Computed properties of MgTiAgTl (F-43m)

This crystal was modelled from MgHfAgTl (F-43m; itself made from Sc2AgHg by substitution) by replacing Hf by Ti.

We optimised the atoms and lattice with plane-wave PBE in our DFT code, keeping the symmetry. For comparison we relaxed it with the machine-learned potential PET-OMat-S, r2SCAN (our DFT code) and LDA (Quantum ESPRESSO).

Computing times, on virtual CPUs of a shared Intel Xeon (Granite Rapids) server
Method | k-points | One run
PBE (our DFT code) | 9×9×9 | 21 s on 1 CPU
LDA (Quantum ESPRESSO) | 9×9×9 | not given
r2SCAN (our DFT code) | 9×9×9 | 14 s on 1 CPU
PET-OMat-S | n/a | under 1 s on 1 CPU
One run is the wall time to compute the 4-atom cell from scratch, at fixed geometry with those k-points, plus any analysis of its bands, orbitals and charges, which differs between methods.

The density of states is a broadened average over interpolated bands, and can be 20% or more from the value at the Fermi level itself. The Fermi velocity is from interpolated bands, which at times puts it 10 to 20% too low.

Formation energy (eV/atom): PBE gives 0.061, PET-OMat-S gives 0.057, r2SCAN gives 0.057, LDA gives −0.016
Volume per atom (Å³): PBE gives 19.68, PET-OMat-S gives 19.66, r2SCAN gives 19.16, LDA gives 18.02
Bulk modulus (GPa): PBE gives 76, PET-OMat-S gives 71
Density of states at E_F (states/eV per atom): PBE gives 0.70, r2SCAN gives 0.65, LDA gives 0.70
Shear modulus (GPa): PBE gives 31, PET-OMat-S gives 24
Debye temperature from elasticity (K): PBE gives 241, PET-OMat-S gives 212
Highest phonon at Γ (cm⁻¹): PBE gives 210, PET-OMat-S gives 209, r2SCAN gives 222
Mean Fermi velocity (10⁵ m/s): PBE gives 2.6, r2SCAN gives 3.0, LDA gives 2.6

It has no band gap in PBE, and the states at the Fermi level are mainly Ti d.

At 0 K, PBE finds no imaginary vibration at the zone centre. In PBE it is unstable against its elements.

The crystal is cubic (F-43m). Its primitive cell in POSCAR format:
MgTiAgTl
1.0
0 3.4013 3.4013
3.4013 0 3.4013
3.4013 3.4013 0
Mg Ag Ti Tl
1 1 1 1
Direct
0.75 0.75 0.75
0.5 0.5 0.5
0.25 0.25 0.25
0 0 0